Crystal record: CaEr2S3 (P-3m1)

CaEr2S3 was modelled from CaLa2S3 (P-3m1) by replacing La by Lu, then replacing Lu by Er.

PBEsol: plane-wave DFT (VASP), gave the structure
PET-OMat-S: machine-learned potential, relaxed for itself
TASK: meta-GGA DFT (VASP), at the PBEsol geometry

Computing times, on virtual CPUs of a shared AMD EPYC server
Method | k-points | One run
PBEsol (VASP) | 11×11×4 | not given
TASK (VASP) | 11×11×4 | not given
r2SCAN (our DFT code) | 11×11×4 | 2.2 min on 1 CPU
PET-OMat-S | n/a | under 1 s on 1 CPU
One run is the wall time to compute the 6-atom cell from scratch, at fixed geometry with those k-points, plus any analysis of its bands, orbitals and charges, which differs between methods.

The formation energy's elemental references include the S8 molecule. PBEsol: Without U the 4f levels lie too near the Fermi level. TASK: Without U the 4f levels lie too near the Fermi level. TASK is a meta-GGA for band gaps, whose exchange depends strongly on the kinetic energy density, with LDA correlation. The density of states is a broadened average over interpolated bands, and can be 20% or more from the value at the Fermi level itself. The spins were started parallel, and another order may lie lower.

The crystal is trigonal (P-3m1). Its primitive cell in extended XYZ format, in Å:
6
Lattice="3.8987 0 0 -1.9494 3.3764 0 0 0 9.6106" pbc="T T T"
S 0 0 4.805
S 0 2.251 7.961
S 1.949 1.125 1.649
Ca 0 0 0
Er 0 2.251 3.238
Er 1.949 1.125 6.373

Property | PBEsol | PET-OMat-S | TASK
Formation energy (eV/atom) | −2.236 | −2.023 | n/a
Spin moment per atom (μB) | 0.76 | n/a | 0.85
Volume per atom (Å³) | 21.09 | 21.20 | n/a
Bulk modulus (GPa) | n/a | 80 | n/a
Density of states at E_F (states/eV per atom) | 2.47 | n/a | 1.09

It has no band gap in PBEsol, and the states at the Fermi level are mainly Er f. PBEsol in our DFT code has no result, as its electronic state failed the program's own checks. PBEsol+U+D3(BJ)-ATM in our DFT code has no result, as its electronic state failed the program's own checks.

At 0 K, PET-OMat-S finds no imaginary vibration in a supercell of 24 atoms.